Relaxed structures: Al2SiSe

In Al2SiSe, a fraction x of the Si atoms was replaced by Sn. Every composition used one cell of 8 atoms with 2 of these sites, and the atoms and the lattice relaxed.

Al2SiSe (I-42d), relaxed in HSE06 (VASP):
{"group": "I-42d", "cell": {"a": 5.695, "c": 11.515}, "sites": [["Al", "8d", 0.2301, 0.75, 0.125], ["Se", "4b", 0, 0, 0.5], ["Si", "4a", 0, 0, 0]]}

Al2SiSe (I-42d), relaxed in PBEsol (VASP):
{"group": "I-42d", "cell": {"a": 5.694, "c": 11.509}, "sites": [["Al", "8d", 0.2308, 0.75, 0.125], ["Se", "4b", 0, 0, 0.5], ["Si", "4a", 0, 0, 0]]}

Al2SiSe (I-42d), relaxed in rSCAN (GPAW):
{"group": "I-42d", "cell": {"a": 5.698, "c": 11.517}, "sites": [["Al", "8d", 0.2295, 0.75, 0.125], ["Se", "4b", 0, 0, 0.5], ["Si", "4a", 0, 0, 0]]}

Al2SiSe (I-42d), relaxed in r2SCAN-L (VASP):
{"group": "I-42d", "cell": {"a": 5.689, "c": 11.489}, "sites": [["Al", "8d", 0.2286, 0.75, 0.125], ["Se", "4b", 0, 0, 0.5], ["Si", "4a", 0, 0, 0]]}

Al2SiSe (I-42d), relaxed in HSE03 (VASP):
{"group": "I-42d", "cell": {"a": 5.702, "c": 11.525}, "sites": [["Al", "8d", 0.2301, 0.75, 0.125], ["Se", "4b", 0, 0, 0.5], ["Si", "4a", 0, 0, 0]]}

Al2SiSe (I-42d), relaxed in WC (SIESTA):
{"group": "I-42d", "cell": {"a": 5.729, "c": 11.581}, "sites": [["Al", "8d", 0.2299, 0.75, 0.125], ["Se", "4b", 0, 0, 0.5], ["Si", "4a", 0, 0, 0]]}

Al4SnSiSe2 (I-4), relaxed in PBEsol (VASP):
{"group": "I-4", "cell": {"a": 5.823, "c": 11.773}, "sites": [["Al", "8g", 0.2361, 0.2449, 0.88], ["Se", "2b", 0, 0, 0.5], ["Se", "2d", 0, 0.5, 0.75], ["Si", "2a", 0, 0, 0], ["Sn", "2c", 0, 0.5, 0.25]]}

Al4SnSiSe2 (I-4), relaxed in rSCAN (GPAW):
{"group": "I-4", "cell": {"a": 5.829, "c": 11.801}, "sites": [["Al", "8g", 0.2361, 0.2434, 0.8799], ["Se", "2b", 0, 0, 0.5], ["Se", "2d", 0, 0.5, 0.75], ["Si", "2a", 0, 0, 0], ["Sn", "2c", 0, 0.5, 0.25]]}

Al4SnSiSe2 (I-4), relaxed in r2SCAN-L (VASP):
{"group": "I-4", "cell": {"a": 5.822, "c": 11.796}, "sites": [["Al", "8g", 0.2356, 0.2436, 0.8801], ["Se", "2b", 0, 0, 0.5], ["Se", "2d", 0, 0.5, 0.75], ["Si", "2a", 0, 0, 0], ["Sn", "2c", 0, 0.5, 0.25]]}

Al4SnSiSe2 (I-4), relaxed in HSE03 (VASP):
{"group": "I-4", "cell": {"a": 5.835, "c": 11.806}, "sites": [["Al", "8g", 0.2359, 0.2443, 0.88], ["Se", "2b", 0, 0, 0.5], ["Se", "2d", 0, 0.5, 0.75], ["Si", "2a", 0, 0, 0], ["Sn", "2c", 0, 0.5, 0.25]]}

Al4SnSiSe2 (I-4), relaxed in WC (SIESTA):
{"group": "I-4", "cell": {"a": 5.858, "c": 11.857}, "sites": [["Al", "8g", 0.2361, 0.2438, 0.88], ["Se", "2b", 0, 0, 0.5], ["Se", "2d", 0, 0.5, 0.75], ["Si", "2a", 0, 0, 0], ["Sn", "2c", 0, 0.5, 0.25]]}

Al2SnSe (I-42d), relaxed in HSE06 (VASP):
{"group": "I-42d", "cell": {"a": 5.963, "c": 12.076}, "sites": [["Al", "8d", 0.2406, 0.75, 0.625], ["Se", "4b", 0, 0, 0.5], ["Sn", "4a", 0, 0, 0]]}

Al2SnSe (I-42d), relaxed in r2SCAN-L (VASP):
{"group": "I-42d", "cell": {"a": 5.968, "c": 12.09}, "sites": [["Al", "8d", 0.2407, 0.75, 0.625], ["Se", "4b", 0, 0, 0.5], ["Sn", "4a", 0, 0, 0]]}

Al2SnSe (I-42d), relaxed in HSE03 (VASP):
{"group": "I-42d", "cell": {"a": 5.972, "c": 12.086}, "sites": [["Al", "8d", 0.2403, 0.75, 0.625], ["Se", "4b", 0, 0, 0.5], ["Sn", "4a", 0, 0, 0]]}
